Relaxed structures: Ti2WSi2

Films of Ti2WSi2 were cut with (100) or (101) faces. Each has the bulk's composition, and bare surfaces. Indices refer to the conventional cell of the ordered crystal (P4/mbm). The in-plane lattice was held at the bulk's, and all atoms relaxed.

Ti2WSi2 (P4/mbm), relaxed in r2SCAN+SOC:
{"group": "P4/mbm", "cell": {"a": 6.51, "c": 3.46}, "sites": [["Si", "4h", 0.1285, 0.3715, 0.5], ["Ti", "4g", 0.1723, 0.6723, 0], ["W", "2b", 0, 0, 0.5]]}

The (100) surface of Ti2WSi2 (P4/mbm), 9.7 Å film, relaxed in r2SCAN:
15
Lattice="6.511 0 0 0 3.4586 0 0 0 21.733" pbc="T T F"
Si 0.828 1.729 6.629
Ti 5.15 0 6.65
W 3.22 1.729 7.637
Si 5.693 1.729 8.414
Ti 1.113 0 8.722
Ti 4.392 0 9.748
Si 2.425 1.729 10.022
W 0 1.729 10.867
Si 4.086 1.729 11.711
Ti 2.119 0 11.985
Ti 5.398 0 13.011
Si 0.818 1.729 13.319
W 3.291 1.729 14.096
Ti 1.361 0 15.083
Si 5.683 1.729 15.104

The (100) surface of Ti2WSi2 (P4/mbm), 9.7 Å film, relaxed in PBEsol:
15
Lattice="6.4968 0 0 0 3.417 0 0 0 21.733" pbc="T T F"
Si 0.828 1.709 6.629
Ti 5.122 0 6.657
W 3.216 1.709 7.644
Si 5.681 1.709 8.421
Ti 1.114 0 8.724
Ti 4.384 0 9.751
Si 2.418 1.709 10.022
W 0 1.709 10.867
Si 4.079 1.709 11.711
Ti 2.113 0 11.982
Ti 5.383 0 13.009
Si 0.815 1.709 13.312
W 3.28 1.709 14.089
Ti 1.375 0 15.076
Si 5.668 1.709 15.104

The (100) surface of Ti2WSi2 (P4/mbm), 9.7 Å film, relaxed in r2SCAN+SOC:
15
Lattice="6.5103 0 0 0 3.46 0 0 0 21.733" pbc="T T F"
Si 0.83 1.73 6.632
Ti 5.156 0 6.65
W 3.222 1.73 7.637
Si 5.693 1.73 8.415
Ti 1.113 0 8.722
Ti 4.391 0 9.748
Si 2.425 1.73 10.022
W 0 1.73 10.867
Si 4.086 1.73 11.711
Ti 2.119 0 11.986
Ti 5.398 0 13.011
Si 0.817 1.73 13.318
W 3.288 1.73 14.096
Ti 1.354 0 15.083
Si 5.681 1.73 15.101

The (101) surface of Ti2WSi2 (P4/mbm), 10.6 Å film, relaxed in r2SCAN:
35
Lattice="6.511 0 0 0 7.3725 0 0 0 23.1137" pbc="T T F"
Si 1.014 1.379 6.503
Ti 4.522 4.88 6.688
W 3.343 2.044 7.247
Si 5.79 2.813 7.214
Ti 2.182 6.845 7.625
Si 2.307 4.242 7.821
Ti 5.407 0.292 7.96
W 6.478 4.928 8.588
Si 4.047 5.705 8.94
Ti 1.162 2.294 9.03
Ti 4.387 3.162 9.467
Si 0.819 7.107 9.647
W 3.261 0.503 10.024
Si 5.691 1.232 10.406
Ti 2.109 5.15 10.57
Ti 5.385 6.072 11.043
Si 2.425 2.643 11.172
W 0 3.379 11.557
Si 4.086 4.114 11.942
Ti 1.126 0.686 12.071
Ti 4.402 1.607 12.544
Si 0.82 5.525 12.708
W 3.25 6.255 13.09
Si 5.692 7.023 13.467
Ti 2.124 3.595 13.647
Ti 5.349 4.463 14.084
Si 2.464 1.052 14.174
W 0.033 1.829 14.526
Ti 1.104 6.466 15.154
Si 4.204 2.515 15.293
Ti 4.329 7.285 15.488
Si 0.721 3.944 15.9
W 3.168 4.713 15.866
Ti 1.989 1.877 16.425
Si 5.497 5.379 16.611

The (101) surface of Ti2WSi2 (P4/mbm), 10.6 Å film, relaxed in PBEsol:
35
Lattice="6.4968 0 0 0 7.3406 0 0 0 23.1137" pbc="T T F"
Si 1.008 1.345 6.556
Ti 4.513 4.85 6.729
W 3.335 1.984 7.298
Si 5.768 2.78 7.263
Ti 2.186 6.786 7.655
Si 2.296 4.192 7.831
Ti 5.395 0.264 7.998
W 6.465 4.889 8.616
Si 4.037 5.659 8.972
Ti 1.158 2.269 9.06
Ti 4.373 3.132 9.492
Si 0.821 7.063 9.661
W 3.253 0.489 10.045
Si 5.677 1.22 10.419
Ti 2.1 5.116 10.574
Ti 5.374 6.046 11.051
Si 2.418 2.624 11.179
W 0 3.364 11.557
Si 4.079 4.104 11.934
Ti 1.123 0.683 12.063
Ti 4.397 1.612 12.54
Si 0.82 5.508 12.695
W 3.244 6.239 13.069
Si 5.675 7.006 13.453
Ti 2.124 3.596 13.621
Si 2.46 1.069 14.141
Ti 5.339 4.459 14.054
W 0.032 1.839 14.498
Ti 1.102 6.464 15.115
Si 4.201 2.537 15.282
Ti 4.311 7.282 15.459
W 3.162 4.744 15.816
Si 0.729 3.948 15.851
Ti 1.984 1.878 16.384
Si 5.489 5.383 16.558

The (101) surface of Ti2WSi2 (P4/mbm), 10.6 Å film, relaxed in r2SCAN+SOC:
35
Lattice="6.5103 0 0 0 7.3725 0 0 0 23.1137" pbc="T T F"
Si 1.014 1.379 6.504
Ti 4.52 4.879 6.688
Si 5.787 2.812 7.214
W 3.341 2.041 7.25
Ti 2.179 6.843 7.623
Si 2.307 4.241 7.823
Ti 5.409 0.291 7.959
W 6.477 4.927 8.589
Si 4.046 5.706 8.94
Ti 1.161 2.292 9.031
Ti 4.39 3.164 9.47
Si 0.819 7.106 9.647
W 3.26 0.503 10.024
Si 5.69 1.232 10.406
Ti 2.11 5.151 10.57
Ti 5.384 6.073 11.044
Si 2.425 2.643 11.171
W 0 3.379 11.557
Si 4.086 4.114 11.943
Ti 1.126 0.685 12.07
Ti 4.4 1.606 12.544
Si 0.82 5.526 12.708
W 3.25 6.255 13.09
Si 5.691 7.024 13.467
Ti 2.12 3.593 13.644
Ti 5.349 4.465 14.083
Si 2.464 1.052 14.174
W 0.033 1.83 14.525
Ti 1.102 6.466 15.155
Si 4.204 2.516 15.291
Ti 4.331 7.287 15.49
Si 0.723 3.945 15.9
W 3.169 4.716 15.863
Ti 1.99 1.879 16.425
Si 5.496 5.379 16.61
